Relaxed structures: Hf3TiC4

The amount of Nb in Hf3TiC4 was varied, by putting it in place of one Hf atom (site 2 of 2) in cells of 32 and 16 atoms. In each cell the atoms and the lattice relaxed.

Nb substituting for Hf (site 2 of 2) in Hf3TiC4 (Cmmm), 8.33% Nb, relaxed in PBE (GPAW):
{"group": "Fmmm", "cell": {"a": 6.479, "b": 12.944, "c": 18.285}, "sites": [["C", "8i", 0, 0, 0.1245], ["C", "8i", 0, 0, 0.3734], ["C", "16k", 0.25, 0.121, 0.25], ["C", "16m", 0, 0.25, 0.1226], ["C", "16o", 0.2453, 0.1268, 0], ["Hf", "4b", 0, 0, 0.5], ["Hf", "8c", 0, 0.25, 0.25], ["Hf", "32p", 0.2496, 0.1248, 0.1247], ["Nb", "4a", 0, 0, 0], ["Ti", "8h", 0, 0.2493, 0], ["Ti", "8i", 0, 0, 0.25]]}

Nb substituting for Hf (site 2 of 2) in Hf3TiC4 (Cmmm), 16.7% Nb, relaxed in PBE (GPAW):
{"group": "Immm", "cell": {"a": 6.452, "b": 6.464, "c": 9.121}, "sites": [["C", "4i", 0, 0, 0.246], ["C", "4j", 0, 0.5, 0.2497], ["C", "8n", 0.2458, 0.2463, 0], ["Hf", "2c", 0, 0, 0.5], ["Hf", "8k", 0.25, 0.25, 0.25], ["Nb", "2b", 0, 0.5, 0.5], ["Ti", "2a", 0, 0, 0], ["Ti", "2d", 0, 0.5, 0]]}
